Computed properties of Zr5WN6 (C2/m)

This crystal was derived from Zr5TiN6 (C2/m; itself made from ZrN by substitution) by replacing Ti by W.

PBEsol: plane-wave DFT (VASP), gave the structure
MACE-MPA-0: machine-learned potential, relaxed for itself

Computing times, on virtual CPUs of a shared server
Method | k-points | One run
PBEsol (VASP) | 8×8×6 | 2.1 min on 8 CPUs
r2SCAN (VASP) | 8×8×6 | 8 min on 8 CPUs
MACE-MPA-0 | n/a | under 1 s on 1 CPU
One run is the wall time to compute the 12-atom cell from scratch, at fixed geometry with those k-points, plus any analysis of its bands, orbitals and charges, which differs between methods.

A machine-learned potential finds that this structure, once disturbed, distorts and gains at least 7 meV per atom. The density of states is a broadened average over interpolated bands, and can be 20% or more from the value at the Fermi level itself. The k-mesh alone can make changes of about 3% in the density of states, so its trend here is hardly resolved.

The crystal is monoclinic (C2/m). Its primitive cell in extended XYZ format, in Å:
12
Lattice="-1.5896 -2.2566 -4.783 -1.5896 2.2566 -4.783 6.3694 0 0.0034" pbc="T T T"
N 0 0 0
N 3.194 0 -3.186
N 3.185 0 0.002
N -0.003 0 -6.376
N -0.006 0 -3.198
N 3.197 0 -6.364
W -1.59 0 -4.783
Zr 1.595 0 -4.781
Zr -1.6 0 -7.958
Zr 4.79 0 -1.604
Zr 1.617 0 -8.011
Zr 1.573 0 -1.552

Property | Method and value
Formation energy (eV/atom) | PBEsol gives −1.648, MACE-MPA-0 gives −1.464
Volume per atom (Å³) | PBEsol gives 11.46, MACE-MPA-0 gives 11.87
Bulk modulus (GPa) | MACE-MPA-0 gives 262
Density of states within 0.4 eV of E_F (states/eV per atom) | PBEsol gives 0.37

It has no band gap in PBEsol, and the states at the Fermi level are mainly Zr d and W d.

At 0 K, MACE-MPA-0 finds it unstable, with imaginary vibration at the zone centre (down to 67i cm⁻¹).